Computed properties of BaRhIrSn2 (I-4m2)

The starting structure is a calculated one from the Alexandria database (agm005010647).

We optimised the atoms and lattice with plane-wave r2SCAN, keeping the symmetry. For comparison we relaxed it with PBEsol.

Computing times, on virtual CPUs of a shared AMD EPYC server
Method | k-points | One run
r2SCAN | 8×8×8 | 77 s on 1 CPU
PBEsol | 8×8×8 | 46 s on 1 CPU
r2SCAN+rVV10+SOC | 8×8×8 | 2.6 min on 1 CPU
HSE06 | 7×7×7 | 1.8 min on 4 CPUs
PBEsol+DMFT (w2dynamics) | 8×8×8 | not given
One run is the wall time to compute the 5-atom cell from scratch, at fixed geometry with those k-points, plus any analysis of its bands, orbitals and charges, which differs between methods. DMFT's k-points and times are for primitive cells, which can have fewer atoms, and one run covers its bands and all the iterations of its loop.

The plasma energy is the unscreened one, from the bands' slopes on the Fermi surface, which was sampled on a fine grid of its own, and not on the k-mesh. It is not the plasmon's energy, which is shifted by transitions between bands. Among metals that have been measured, Drude fits to optical data mostly come within 10% of such values for simple and noble metals. They are up to about 40% lower for transition metals and their compounds, and lower still for strongly correlated ones. The mean over directions is a root mean square. Spin-orbit coupling can matter with Ir: in tests on metals with 5d elements, it lowered the plasma energy by 5% typically and 17% at most. The resistivity is only the part that phonons cause in a perfect, ordered crystal, by the Boltzmann equation with harmonic phonons and no thermal expansion. In tests, half of 74 compounds measured 1.1 to 2 times r2SCAN's value, or 1.2 to 2.1 times PBEsol's, in part from their defects. A quarter measured more, carbides often several times as much, and a few about a third less than was computed. Spin-orbit coupling is left out, and can matter with Ir: in tests with Ta, W, Re, Ir and Pt, leaving it out put the resistivity 4 to 36% low. The mean over directions is the inverse of the mean conductivity, and is near a polycrystal's value.

{"space_group": "I-4m2 (No. 119)", "abc_angstrom": [4.488, 4.488, 12.006], "angles": [90, 90, 90], "sites": [["Rh", "2d", 0.5, 0, 0.25], ["Sn", "4e", 0, 0, 0.3618], ["Ba", "2a", 0, 0, 0], ["Ir", "2c", 0, 0.5, 0.25]]}

Property | Method and value
Formation energy (eV/atom) | r2SCAN gives −0.573, PBEsol gives −0.507
Volume per atom (Å³) | r2SCAN gives 24.18, PBEsol gives 23.34
Resistivity from phonons at 300 K (mean over directions), in μΩ cm | r2SCAN gives 25.7, PBEsol gives 28.9
Drude plasma energy (mean over directions), in eV | r2SCAN gives 3.38, PBEsol gives 3.41

It has no band gap in r2SCAN. It has none in HSE06 either. Dynamical mean-field theory (PBEsol+DMFT in w2dynamics; U = 4.5 eV and J = 0.67 eV on Rh d) describes the paramagnet at 600 K. Such results depend on U and J. The paramagnet is a Fermi liquid. It has a mass enhancement of 1.0 and no large unscreened d moment.

At 0 K, r2SCAN finds no imaginary vibration in a supercell of 135 atoms.